Relaxed structures: Zn2AsI

Biaxial strain was applied to Zn2AsI in the (0001) plane. Positive strain is tensile. Indices refer to the conventional cell of the ordered crystal (R3m). The atoms and the rest of the lattice relaxed, so that the only stress is the imposed one.

Zn2AsI (R3m), -1% biaxial strain in the (0001) plane, relaxed in PBEsol (VASP):
{"group": "R3m", "cell": {"a": 4.115, "c": 21.592}, "sites": [["As", "3a", 0, 0, 0.3676], ["I", "3a", 0, 0, 0.8754], ["Zn", "3a", 0, 0, 0.0308], ["Zn", "3a", 0, 0, 0.4762]]}

Zn2AsI (R3m), +1% biaxial strain in the (0001) plane, relaxed in PBEsol (VASP):
{"group": "R3m", "cell": {"a": 4.198, "c": 21.339}, "sites": [["As", "3a", 0, 0, 0.3672], ["I", "3a", 0, 0, 0.8754], ["Zn", "3a", 0, 0, 0.0304], ["Zn", "3a", 0, 0, 0.4771]]}

Zn2AsI (R3m), +2% biaxial strain in the (0001) plane, relaxed in PBEsol (VASP):
{"group": "R3m", "cell": {"a": 4.239, "c": 21.211}, "sites": [["As", "3a", 0, 0, 0.367], ["I", "3a", 0, 0, 0.8754], ["Zn", "3a", 0, 0, 0.0301], ["Zn", "3a", 0, 0, 0.4775]]}

Zn2AsI (R3m), +2% biaxial strain in the (0001) plane, other dimensions held, relaxed in PBEsol (VASP):
{"group": "R3m", "cell": {"a": 4.239, "c": 21.459}, "sites": [["As", "3a", 0, 0, 0.3676], ["I", "3a", 0, 0, 0.8745], ["Zn", "3a", 0, 0, 0.0308], ["Zn", "3a", 0, 0, 0.477]]}
